Relaxed structures: LiCr3O8

A uniaxial stress strained LiCr3O8 along [001]. Positive strain is tensile. Indices refer to the conventional cell of the ordered crystal (Pnnm). The atoms and the rest of the lattice relaxed, so that the only stress is the imposed one.

LiCr3O8 (Pnnm), spin-polarized, not the ground state, relaxed in PBEsol:
{"group": "Pnnm", "cell": {"a": 6.223, "b": 8.208, "c": 5.424}, "sites": [["Cr", "2b", 0, 0, 0.5], ["Cr", "4g", 0.227, 0.1497, 0], ["Li", "2c", 0, 0.5, 0], ["O", "4g", 0.0192, 0.2595, 0], ["O", "4g", 0.0584, 0.7694, 0.5], ["O", "8h", 0.2239, 0.0314, 0.2555]]}

LiCr3O8 (Pnnm), -1% uniaxial strain along [001], spin-polarized, not the ground state, relaxed in r2SCAN:
{"group": "Pnnm", "cell": {"a": 6.251, "b": 8.231, "c": 5.393}, "sites": [["Cr", "2b", 0, 0, 0.5], ["Cr", "4g", 0.232, 0.1484, 0], ["Li", "2c", 0, 0.5, 0], ["O", "4g", 0.026, 0.2579, 0], ["O", "4g", 0.0542, 0.7655, 0.5], ["O", "8h", 0.2285, 0.0299, 0.2543]]}

LiCr3O8 (Pnnm), -1% uniaxial strain along [001], spin-polarized, not the ground state, relaxed in PBEsol:
{"group": "Pnnm", "cell": {"a": 6.256, "b": 8.236, "c": 5.37}, "sites": [["Cr", "2b", 0, 0, 0.5], ["Cr", "4g", 0.2274, 0.1512, 0], ["Li", "2c", 0, 0.5, 0], ["O", "4g", 0.0206, 0.2605, 0], ["O", "4g", 0.0589, 0.7703, 0.5], ["O", "8h", 0.2242, 0.032, 0.2562]]}

LiCr3O8 (Pnnm), +1% uniaxial strain along [001], spin-polarized, not the ground state, relaxed in r2SCAN:
{"group": "Pnnm", "cell": {"a": 6.194, "b": 8.178, "c": 5.502}, "sites": [["Cr", "2b", 0, 0, 0.5], ["Cr", "4g", 0.2311, 0.1458, 0], ["Li", "2c", 0, 0.5, 0], ["O", "4g", 0.0236, 0.2564, 0], ["O", "4g", 0.0534, 0.764, 0.5], ["O", "8h", 0.2276, 0.0288, 0.2527]]}

LiCr3O8 (Pnnm), +1% uniaxial strain along [001], spin-polarized, not the ground state, relaxed in PBEsol:
{"group": "Pnnm", "cell": {"a": 6.194, "b": 8.182, "c": 5.478}, "sites": [["Cr", "2b", 0, 0, 0.5], ["Cr", "4g", 0.2265, 0.1484, 0], ["Li", "2c", 0, 0.5, 0], ["O", "4g", 0.0179, 0.2586, 0], ["O", "4g", 0.0581, 0.7687, 0.5], ["O", "8h", 0.2236, 0.0309, 0.2548]]}

LiCr3O8 (Pnnm), +2% uniaxial strain along [001], spin-polarized, not the ground state, relaxed in r2SCAN:
{"group": "Pnnm", "cell": {"a": 6.172, "b": 8.152, "c": 5.556}, "sites": [["Cr", "2b", 0, 0, 0.5], ["Cr", "4g", 0.2306, 0.1446, 0], ["Li", "2c", 0, 0.5, 0], ["O", "4g", 0.0227, 0.2559, 0], ["O", "4g", 0.0532, 0.7633, 0.5], ["O", "8h", 0.227, 0.0285, 0.2519]]}

LiCr3O8 (Pnnm), +2% uniaxial strain along [001], spin-polarized, not the ground state, relaxed in PBEsol:
{"group": "Pnnm", "cell": {"a": 6.168, "b": 8.156, "c": 5.533}, "sites": [["Cr", "2b", 0, 0, 0.5], ["Cr", "4g", 0.226, 0.1471, 0], ["Li", "2c", 0, 0.5, 0], ["O", "4g", 0.0167, 0.2578, 0], ["O", "4g", 0.0579, 0.7679, 0.5], ["O", "8h", 0.2231, 0.0305, 0.2541]]}

LiCr3O8 (Pnnm), +2% uniaxial strain along [001], other dimensions held, spin-polarized, not the ground state, relaxed in r2SCAN:
{"group": "Pnnm", "cell": {"a": 6.221, "b": 8.204, "c": 5.556}, "sites": [["Cr", "2b", 0, 0, 0.5], ["Cr", "4g", 0.2287, 0.1465, 0], ["Li", "2c", 0, 0.5, 0], ["O", "4g", 0.0226, 0.2573, 0], ["O", "4g", 0.057, 0.7648, 0.5], ["O", "8h", 0.2251, 0.0307, 0.2517]]}

LiCr3O8 (Pnnm), +2% uniaxial strain along [001], other dimensions held, spin-polarized, not the ground state, relaxed in PBEsol:
{"group": "Pnnm", "cell": {"a": 6.223, "b": 8.208, "c": 5.533}, "sites": [["Cr", "2b", 0, 0, 0.5], ["Cr", "4g", 0.2238, 0.1492, 0], ["Li", "2c", 0, 0.5, 0], ["O", "4g", 0.0165, 0.2595, 0], ["O", "4g", 0.0622, 0.7697, 0.5], ["O", "8h", 0.2208, 0.033, 0.2539]]}
